Magnetic moments of KSrNiO3 (Cmce)

The starting structure is that of KBaFeO3 (Cmce), with Fe replaced by Ni, and Ba replaced by Sr.

Method
VASP relaxed the atoms and the lattice in PBE+U, with PBE PAW potentials (O, K_sv, Ni_pv, Sr_sv), a 520 eV cutoff, Gaussian smearing of 0.05 eV, U = 6.2 eV on Ni d and 5×5×2 k-points along the computed cell's own vectors. r2SCAN was run once at that geometry, with no U, from the same starting spins. The spins are collinear and spin–orbit coupling is left out, so no moment has an orbital part. An atom's moment is the part within a sphere round it, so the atoms' moments needn't add up to the cell's. In a test, such moments on V to Ni lay typically 0.2 to 0.4 μB from measured ordered moments. In a test, a search of spin orders like the one below ended with antiparallel spins for three in four known antiferromagnets, and with parallel ones for seven in eight ferromagnets.

Computing times, on virtual CPUs of a shared Intel Xeon server
Method | k-points | Work | Runs | Total CPU time
PBE+U (VASP) | 5×5×2 | 1 cell of 24 atoms, relaxed | 14 | 20 h
r2SCAN (VASP) | 5×5×2 | 1 cell of 24 atoms, fixed geometry | 1 | 2.6 h
A total includes any relaxation, mostly from another method's geometry, and further runs for band edges, spin states, other properties or references, whose cells and meshes can differ.

The PBE+U formation energy is against the pure elements, each relaxed by the same method but with no U on Ni. It includes the fitted corrections of Wang et al. (2021) that the Materials Project uses: −0.687 eV for each O and −2.541 eV for each Ni. In a test on known compounds, such values lay typically 0.05 eV per atom from measured enthalpies, and over 0.18 in one case of ten. It doesn't show whether the crystal is stable against other compounds.

Structure
The crystal is orthorhombic (Cmce). Its 24-atom cell in POSCAR format:
KSrNiO3
1.0
2.8306 -5.593 0
2.8306 5.593 0
0 0 12.2675
O K Ni Sr
12 4 4 4
Direct
0.4679 0.0321 0.25
0.0321 0.4679 0.75
0.5321 0.9679 0.75
0.9679 0.5321 0.25
0.9274 0.0726 0.3786
0.0726 0.9274 0.6214
0.5726 0.4274 0.8786
0.1724 0.8276 0.0411
0.6724 0.3276 0.4589
0.3276 0.6724 0.5411
0.8276 0.1724 0.9589
0.4274 0.5726 0.1214
0.9586 0.0414 0.146
0.0414 0.9586 0.854
0.5414 0.4586 0.646
0.4586 0.5414 0.354
0.7307 0.2693 0.8388
0.2307 0.7693 0.6612
0.2693 0.7307 0.1612
0.7693 0.2307 0.3388
0.1445 0.8555 0.4194
0.3555 0.6445 0.9194
0.6445 0.3555 0.0806
0.8555 0.1445 0.5806

Spin moments in μB, in the same order of atoms:
PBE+U: 0.00 0.00 0.00 0.00 0.21 −0.21 0.21 −0.24 0.24 −0.24 0.24 −0.21 0.00 0.00 0.00 0.00 1.98 −1.98 −1.98 1.98 0.01 0.01 −0.01 −0.01
r2SCAN: 0.00 0.00 0.00 0.00 0.24 −0.24 0.24 −0.26 0.26 −0.26 0.26 −0.24 0.00 0.00 0.00 0.00 1.77 −1.77 −1.77 1.77 0.01 0.01 −0.01 −0.01

Results
Net spin moment of the 24-atom cell: PBE+U gives 0.00 μB, r2SCAN gives 0.00 μB
Formation energy: PBE+U gives −1.889 eV/atom
Volume: PBE+U gives 16.18 Å³ per atom

In PBE+U the state given has antiparallel spins that cancel, and a gap at the computed k-points. Its spins started with sizes of 1 μB on Ni. The crystal was first relaxed from a start with parallel spins, and two other patterns of signs were then tried at that geometry. The lower lay 121 meV per atom of Ni below the first state, so it was relaxed in its turn and is the one given. The first had parallel spins, with a net moment of 12.00 μB for this cell. An order that wasn't tried may lie lower. The relaxation kept the symmetry of the atoms and their starting spins. Any distortions of under 0.02 Å were then averaged out.